Crystal record: Pr2Ni2O5 (Pbam)

The starting structure is that of Pr2Cu2O5 (Pbam), with Cu replaced by Ni.

Method
VASP relaxed the atoms and the lattice in PBE+U, with PBE PAW potentials (O, Ni_pv, Pr_3), a 520 eV cutoff, Gaussian smearing of 0.05 eV, U = 6.2 eV on Ni d and 4×2×6 k-points along the computed cell's own vectors. r2SCAN was run once at that geometry, with no U, from the same starting spins. The spins are collinear and spin–orbit coupling is left out, so no moment has an orbital part. An atom's moment is the part within a sphere round it, so the atoms' moments needn't add up to the cell's. In a test, such moments on V to Ni lay typically 0.2 to 0.4 μB from measured ordered moments. In a test, a search of spin orders like the one below ended with antiparallel spins for three in four known antiferromagnets, and with parallel ones for seven in eight ferromagnets.

Computing times, on virtual CPUs of a shared Intel Xeon server
Method | k-points | Work | Runs | Total CPU time
PBE+U (VASP) | 4×2×6 | 1 cell of 18 atoms, relaxed | 7 | 3 h
r2SCAN (VASP) | 4×2×6 | 1 cell of 18 atoms, fixed geometry | 1 | 42 min
A total includes any relaxation, mostly from another method's geometry, and further runs for band edges, spin states, other properties or references, whose cells and meshes can differ.

The 4f electrons of Pr are frozen in the core, as in Pr³⁺, so no computed moment includes theirs. By Hund's rules the free ion has 3.2 μB, from spin and orbit together, and a crystal's field can lower that. The PBE+U formation energy is against the pure elements, each relaxed by the same method but with no U on Ni. It includes the fitted corrections of Wang et al. (2021) that the Materials Project uses: −0.687 eV for each O and −2.541 eV for each Ni. In a test on known compounds, such values lay typically 0.05 eV per atom from measured enthalpies, and over 0.18 in one case of ten. It doesn't show whether the crystal is stable against other compounds.

Structure
The crystal is orthorhombic (Pbam). Its 18-atom cell in fractional coordinates:
a, b, c = 5.734, 10.083, 3.949 Å; α, β, γ = 90°, 90°, 90°
O 0.774 0.3969 0.5
O 0.226 0.6031 0.5
O 0.274 0.1031 0.5
O 0.726 0.8969 0.5
O 0.1034 0.2935 0
O 0.8966 0.7065 0
O 0.6034 0.2065 0
O 0.3966 0.7935 0
O 0.5 0.5 0
O 0 0 0
Ni 0.7875 0.3809 0
Ni 0.2125 0.6191 0
Ni 0.2875 0.1191 0
Ni 0.7125 0.8809 0
Pr 0.8355 0.139 0.5
Pr 0.1645 0.861 0.5
Pr 0.3355 0.361 0.5
Pr 0.6645 0.639 0.5

Spin moments in μB, without the 4f electrons of Pr, in the same order of atoms:
PBE+U: 0.05 −0.05 −0.05 0.05 −0.02 0.02 0.02 −0.02 0.00 0.00 1.73 −1.73 −1.73 1.73 0.00 0.00 0.00 0.00
r2SCAN: 0.07 −0.07 −0.07 0.07 −0.04 0.04 0.04 −0.04 0.00 0.00 1.53 −1.53 −1.53 1.53 0.00 0.00 0.00 0.00

Results
Net spin moment of the 18-atom cell, without the 4f electrons of Pr: PBE+U gives 0.00 μB, r2SCAN gives 0.00 μB
Formation energy: PBE+U gives −2.515 eV/atom
Volume: PBE+U gives 12.68 Å³ per atom

In PBE+U the state given has antiparallel spins that cancel, and a gap at the computed k-points. Its spins started with sizes of 3 μB on Ni. The crystal was first relaxed from a start with parallel spins, and two other patterns of signs were then tried at that geometry. The lower lay 35 meV per atom of Ni below the first state, so it was relaxed in its turn and is the one given. The first had parallel spins, with a net moment of 8.00 μB for this cell. An order that wasn't tried may lie lower. The relaxation kept the symmetry of the atoms and their starting spins. Any distortions of under 0.02 Å were then averaged out.